Relaxed structures: Ba2ZrSnO6

Biaxial strain was applied to Ba2ZrSnO6 in the (110) plane. Positive strain is tensile. Indices refer to the conventional cell of the ordered crystal (P4/mmm). On the cubic axes of the simpler crystal in which Zr and Sn aren't told apart, (110) is of the type {100}. The atoms and the rest of the lattice relaxed, so that the only stress is the imposed one.

Ba2ZrSnO6 (P4/mmm), relaxed in LAK (VASP):
{"group": "P4/mmm", "cell": {"a": 5.924, "c": 4.217}, "sites": [["Ba", "2e", 0, 0.5, 0.5], ["O", "1b", 0, 0, 0.5], ["O", "1d", 0.5, 0.5, 0.5], ["O", "4j", 0.2478, 0.2478, 0], ["Sn", "1a", 0, 0, 0], ["Zr", "1c", 0.5, 0.5, 0]]}

Ba2ZrSnO6 (P4/mmm), +1.2% biaxial strain in the (110) plane, relaxed in LAK (VASP):
{"group": "Cmmm", "cell": {"a": 8.316, "b": 8.479, "c": 4.268}, "sites": [["Ba", "4f", 0.25, 0.25, 0.5], ["O", "2c", 0, 0.5, 0.5], ["O", "2d", 0, 0, 0.5], ["O", "4g", 0.2475, 0, 0], ["O", "4i", 0, 0.248, 0], ["Sn", "2a", 0, 0, 0], ["Zr", "2b", 0, 0.5, 0]]}

Ba2ZrSnO6 (P4/mmm), +2.4% biaxial strain in the (110) plane, relaxed in LAK (VASP):
{"group": "Cmmm", "cell": {"a": 8.259, "b": 8.579, "c": 4.318}, "sites": [["Ba", "4f", 0.25, 0.25, 0.5], ["O", "2c", 0, 0.5, 0.5], ["O", "2d", 0, 0, 0.5], ["O", "4g", 0.2473, 0, 0], ["O", "4i", 0, 0.2484, 0], ["Sn", "2a", 0, 0, 0], ["Zr", "2b", 0, 0.5, 0]]}

Ba2ZrSnO6 (P4/mmm), +3.6% biaxial strain in the (110) plane, relaxed in PBEsol (VASP):
{"group": "Cmmm", "cell": {"a": 8.131, "b": 8.581, "c": 4.323}, "sites": [["Ba", "4f", 0.25, 0.25, 0.5], ["O", "2c", 0, 0.5, 0.5], ["O", "2d", 0, 0, 0.5], ["O", "4g", 0.2484, 0, 0], ["O", "4i", 0, 0.2504, 0], ["Sn", "2a", 0, 0, 0], ["Zr", "2b", 0, 0.5, 0]]}

Ba2ZrSnO6 (P4/mmm), +3.6% biaxial strain in the (110) plane, relaxed in LAK (VASP):
{"group": "Cmmm", "cell": {"a": 8.207, "b": 8.68, "c": 4.369}, "sites": [["Ba", "4f", 0.25, 0.25, 0.5], ["O", "2c", 0, 0.5, 0.5], ["O", "2d", 0, 0, 0.5], ["O", "4g", 0.2472, 0, 0], ["O", "4i", 0, 0.2488, 0], ["Sn", "2a", 0, 0, 0], ["Zr", "2b", 0, 0.5, 0]]}

Ba2ZrSnO6 (P4/mmm), +3.6% biaxial strain in the (110) plane, other dimensions held, relaxed in PBEsol (VASP):
{"group": "Cmmm", "cell": {"a": 8.283, "b": 8.581, "c": 4.323}, "sites": [["Ba", "4f", 0.25, 0.25, 0.5], ["O", "2c", 0, 0.5, 0.5], ["O", "2d", 0, 0, 0.5], ["O", "4g", 0.2488, 0, 0], ["O", "4i", 0, 0.2502, 0], ["Sn", "2a", 0, 0, 0], ["Zr", "2b", 0, 0.5, 0]]}

Ba2ZrSnO6 (P4/mmm), +3.6% biaxial strain in the (110) plane, other dimensions held, relaxed in LAK (VASP):
{"group": "Cmmm", "cell": {"a": 8.378, "b": 8.68, "c": 4.369}, "sites": [["Ba", "4f", 0.25, 0.25, 0.5], ["O", "2c", 0, 0.5, 0.5], ["O", "2d", 0, 0, 0.5], ["O", "4g", 0.2475, 0, 0], ["O", "4i", 0, 0.2486, 0], ["Sn", "2a", 0, 0, 0], ["Zr", "2b", 0, 0.5, 0]]}
